Relaxed structures: Ge5Si3

In Ge5Si3, every Ge atom was replaced by C, Sn or Pb. Each began in the structure of Ge5Si3, and the atoms and the lattice relaxed within its symmetry.

C5Si3 (P3m1), unstable to distortion according to a learned potential, relaxed in PBEsol (VASP):
{"group": "P3m1", "cell": {"a": 2.676, "c": 11.751}, "sites": [["C", "1a", 0, 0, 0.154], ["C", "1a", 0, 0, 0.5617], ["C", "1b", "1/3", "2/3", 0.6018], ["C", "1c", "2/3", "1/3", 0.1968], ["C", "1c", "2/3", "1/3", 0.3277], ["Si", "1a", 0, 0, 0.399], ["Si", "1a", 0, 0, 0.9868], ["Si", "1b", "1/3", "2/3", 0.7722]]}

Sn5Si3 (P3m1), relaxed in PBEsol (VASP):
{"group": "P3m1", "cell": {"a": 4.301, "c": 14.331}, "sites": [["Si", "1a", 0, 0, 0.4105], ["Si", "1a", 0, 0, 0.8932], ["Si", "1b", "1/3", "2/3", 0.8537], ["Sn", "1a", 0, 0, 0.0737], ["Sn", "1a", 0, 0, 0.5901], ["Sn", "1b", "1/3", "2/3", 0.6718], ["Sn", "1c", "2/3", "1/3", 0.1549], ["Sn", "1c", "2/3", "1/3", 0.3519]]}
